Relaxed structures: W3MoS2Se6

The amount of Br in W3MoS2Se6 was varied, by putting it in place of one S atom (next to 3 Mo) in cells of 36 and 24 atoms. In each cell the atoms and the lattice relaxed.

W3MoS2Se6 (P3m1), relaxed in r2SCAN+D3(BJ) (VASP):
{"group": "P3m1", "cell": {"a": 3.266, "c": 25.772}, "sites": [["Mo", "1b", "1/3", "2/3", 0.12], ["S", "1c", "2/3", "1/3", 0.0613], ["S", "1c", "2/3", "1/3", 0.6888], ["Se", "1b", "1/3", "2/3", 0.3096], ["Se", "1b", "1/3", "2/3", 0.4398], ["Se", "1b", "1/3", "2/3", 0.8103], ["Se", "1b", "1/3", "2/3", 0.9405], ["Se", "1c", "2/3", "1/3", 0.1852], ["Se", "1c", "2/3", "1/3", 0.5645], ["W", "1b", "1/3", "2/3", 0.63], ["W", "1c", "2/3", "1/3", 0.3747], ["W", "1c", "2/3", "1/3", 0.8754]]}

Br substituting for S (next to 3 Mo) in W3MoS2Se6 (P3m1), 16.7% Br, relaxed in r2SCAN+D3(BJ) (VASP):
{"group": "P31m", "cell": {"a": 5.668, "c": 25.895}, "sites": [["Br", "1a", 0, 0, 0.0556], ["Mo", "3c", 0, 0.6455, 0.1225], ["S", "1a", 0, 0, 0.688], ["S", "2b", "1/3", "2/3", 0.0629], ["S", "2b", "1/3", "2/3", 0.688], ["Se", "1a", 0, 0, 0.1836], ["Se", "1a", 0, 0, 0.5644], ["Se", "2b", "1/3", "2/3", 0.1896], ["Se", "2b", "1/3", "2/3", 0.5644], ["Se", "3c", 0, 0.6659, 0.9382], ["Se", "3c", 0, 0.6664, 0.4404], ["Se", "3c", 0, 0.6667, 0.8088], ["Se", "3c", 0, 0.6671, 0.3109], ["W", "1a", 0, 0, 0.3758], ["W", "1a", 0, 0, 0.8736], ["W", "2b", "1/3", "2/3", 0.3756], ["W", "2b", "1/3", "2/3", 0.8735], ["W", "3c", 0, 0.6666, 0.6295]]}

Br substituting for S (next to 3 Mo) in W3MoS2Se6 (P3m1), 16.7% Br, relaxed in rev-vdW-DF2 (VASP):
{"group": "P31m", "cell": {"a": 5.669, "c": 25.927}, "sites": [["Br", "1a", 0, 0, 0.0553], ["Mo", "3c", 0, 0.6467, 0.1224], ["S", "1a", 0, 0, 0.6886], ["S", "2b", "1/3", "2/3", 0.0624], ["S", "2b", "1/3", "2/3", 0.6886], ["Se", "1a", 0, 0, 0.1847], ["Se", "1a", 0, 0, 0.5637], ["Se", "2b", "1/3", "2/3", 0.1902], ["Se", "2b", "1/3", "2/3", 0.5636], ["Se", "3c", 0, 0.6659, 0.939], ["Se", "3c", 0, 0.6664, 0.4411], ["Se", "3c", 0, 0.6667, 0.808], ["Se", "3c", 0, 0.6671, 0.3101], ["W", "1a", 0, 0, 0.3757], ["W", "1a", 0, 0, 0.8736], ["W", "2b", "1/3", "2/3", 0.3756], ["W", "2b", "1/3", "2/3", 0.8735], ["W", "3c", 0, 0.6665, 0.6296]]}

Br substituting for S (next to 3 Mo) in W3MoS2Se6 (P3m1), 25% Br, relaxed in r2SCAN+D3(BJ) (VASP):
24
Lattice="3.2712 0 0 -1.6356 2.8329 0 0 0 52.0993" pbc="T T T"
Br 1.636 0.944 1.484
Mo 0 1.889 3.405
Se 1.636 0.944 5.045
Se 0 1.889 8.281
W 1.636 0.944 9.958
Se 0 1.889 11.633
Se 1.636 0.944 14.845
W 0 1.889 16.53
S 1.636 0.944 18.045
Se 0 1.889 21.177
W 1.636 0.944 22.853
Se 0 1.889 24.528
S 1.636 0.944 27.646
Mo 0 1.889 29.156
Se 1.636 0.944 30.834
Se 0 1.889 34.046
W 1.636 0.944 35.723
Se 0 1.889 37.398
Se 1.636 0.944 40.616
W 0 1.889 42.302
S 1.636 0.944 43.817
Se 0 1.889 46.946
W 1.636 0.944 48.623
Se 0 1.889 50.299

Br substituting for S (next to 3 Mo) in W3MoS2Se6 (P3m1), 25% Br, relaxed in rev-vdW-DF2 (VASP):
24
Lattice="3.2722 0 0 -1.6361 2.8338 0 0 0 52.1956" pbc="T T T"
Br 1.636 0.945 1.481
Mo 0 1.889 3.414
Se 1.636 0.945 5.079
Se 0 1.889 8.274
W 1.636 0.945 9.974
Se 0 1.889 11.672
Se 1.636 0.945 14.847
W 0 1.889 16.556
S 1.636 0.945 18.086
Se 0 1.889 21.192
W 1.636 0.945 22.891
Se 0 1.889 24.59
S 1.636 0.945 27.686
Mo 0 1.889 29.209
Se 1.636 0.945 30.908
Se 0 1.889 34.095
W 1.636 0.945 35.794
Se 0 1.889 37.493
Se 1.636 0.945 40.678
W 0 1.889 42.387
S 1.636 0.945 43.917
Se 0 1.889 47.009
W 1.636 0.945 48.708
Se 0 1.889 50.407
